Relaxed structures: In3GaAs3Sb

In In3GaAs3Sb, every Sb atom was replaced by P or Bi. Each began in the structure of In3GaAs3Sb, and the atoms and the lattice relaxed within its symmetry.

In3GaAs3Sb (P4/mmm), unstable to distortion according to a learned potential, relaxed in PBEsol (VASP):
{"group": "P4/mmm", "cell": {"a": 4.04, "c": 11.35}, "sites": [["As", "1c", 0.5, 0.5, 0], ["As", "2g", 0, 0, 0.2318], ["Ga", "1a", 0, 0, 0], ["In", "1b", 0, 0, 0.5], ["In", "2h", 0.5, 0.5, 0.2383], ["Sb", "1d", 0.5, 0.5, 0.5]]}

In3GaAs3Sb (P4/mmm), unstable to distortion according to a learned potential, relaxed in LDA (GPAW):
{"group": "P4/mmm", "cell": {"a": 3.993, "c": 11.217}, "sites": [["As", "1c", 0.5, 0.5, 0], ["As", "2g", 0, 0, 0.2341], ["Ga", "1a", 0, 0, 0], ["In", "1b", 0, 0, 0.5], ["In", "2h", 0.5, 0.5, 0.2386], ["Sb", "1d", 0.5, 0.5, 0.5]]}

In3GaAs3Sb (P4/mmm), unstable to distortion according to a learned potential, relaxed in BEEF-vdW (VASP):
{"group": "P4/mmm", "cell": {"a": 4.155, "c": 11.671}, "sites": [["As", "1c", 0.5, 0.5, 0], ["As", "2g", 0, 0, 0.2277], ["Ga", "1a", 0, 0, 0], ["In", "1b", 0, 0, 0.5], ["In", "2h", 0.5, 0.5, 0.2373], ["Sb", "1d", 0.5, 0.5, 0.5]]}

In3GaAs3Sb (P4/mmm), unstable to distortion according to a learned potential, relaxed in r2SCAN+rVV10 (VASP):
{"group": "P4/mmm", "cell": {"a": 4.05, "c": 11.384}, "sites": [["As", "1c", 0.5, 0.5, 0], ["As", "2g", 0, 0, 0.2307], ["Ga", "1a", 0, 0, 0], ["In", "1b", 0, 0, 0.5], ["In", "2h", 0.5, 0.5, 0.2373], ["Sb", "1d", 0.5, 0.5, 0.5]]}

In3GaAs3P (P4/mmm), unstable to distortion according to a learned potential, relaxed in r2SCAN (VASP):
{"group": "P4/mmm", "cell": {"a": 3.937, "c": 11.098}, "sites": [["As", "1c", 0.5, 0.5, 0], ["As", "2g", 0, 0, 0.2393], ["Ga", "1a", 0, 0, 0], ["In", "1b", 0, 0, 0.5], ["In", "2h", 0.5, 0.5, 0.2534], ["P", "1d", 0.5, 0.5, 0.5]]}

In3GaAs3P (P4/mmm), unstable to distortion according to a learned potential, relaxed in PBEsol (VASP):
{"group": "P4/mmm", "cell": {"a": 3.915, "c": 11.025}, "sites": [["As", "1c", 0.5, 0.5, 0], ["As", "2g", 0, 0, 0.2391], ["Ga", "1a", 0, 0, 0], ["In", "1b", 0, 0, 0.5], ["In", "2h", 0.5, 0.5, 0.2544], ["P", "1d", 0.5, 0.5, 0.5]]}

In3GaAs3P (P4/mmm), unstable to distortion according to a learned potential, relaxed in BEEF-vdW (VASP):
{"group": "P4/mmm", "cell": {"a": 4.012, "c": 11.286}, "sites": [["As", "1c", 0.5, 0.5, 0], ["As", "2g", 0, 0, 0.2394], ["Ga", "1a", 0, 0, 0], ["In", "1b", 0, 0, 0.5], ["In", "2h", 0.5, 0.5, 0.2552], ["P", "1d", 0.5, 0.5, 0.5]]}

In3GaAs3Bi (P4/mmm), unstable to distortion according to a learned potential, relaxed in PBEsol (VASP):
{"group": "P4/mmm", "cell": {"a": 4.086, "c": 11.435}, "sites": [["As", "1c", 0.5, 0.5, 0], ["As", "2g", 0, 0, 0.2298], ["Bi", "1d", 0.5, 0.5, 0.5], ["Ga", "1a", 0, 0, 0], ["In", "1b", 0, 0, 0.5], ["In", "2h", 0.5, 0.5, 0.2342]]}

In3GaAs3Bi (P4/mmm), unstable to distortion according to a learned potential, relaxed in LDA (GPAW):
{"group": "P4/mmm", "cell": {"a": 4.039, "c": 11.3}, "sites": [["As", "1c", 0.5, 0.5, 0], ["As", "2g", 0, 0, 0.2324], ["Bi", "1d", 0.5, 0.5, 0.5], ["Ga", "1a", 0, 0, 0], ["In", "1b", 0, 0, 0.5], ["In", "2h", 0.5, 0.5, 0.2346]]}

In3GaAs3Bi (P4/mmm), unstable to distortion according to a learned potential, relaxed in BEEF-vdW (VASP):
{"group": "P4/mmm", "cell": {"a": 4.215, "c": 11.785}, "sites": [["As", "1c", 0.5, 0.5, 0], ["As", "2g", 0, 0, 0.2239], ["Bi", "1d", 0.5, 0.5, 0.5], ["Ga", "1a", 0, 0, 0], ["In", "1b", 0, 0, 0.5], ["In", "2h", 0.5, 0.5, 0.2324]]}

In3GaAs3Bi (P4/mmm), unstable to distortion according to a learned potential, relaxed in r2SCAN+rVV10 (VASP):
{"group": "P4/mmm", "cell": {"a": 4.096, "c": 11.462}, "sites": [["As", "1c", 0.5, 0.5, 0], ["As", "2g", 0, 0, 0.2294], ["Bi", "1d", 0.5, 0.5, 0.5], ["Ga", "1a", 0, 0, 0], ["In", "1b", 0, 0, 0.5], ["In", "2h", 0.5, 0.5, 0.2334]]}
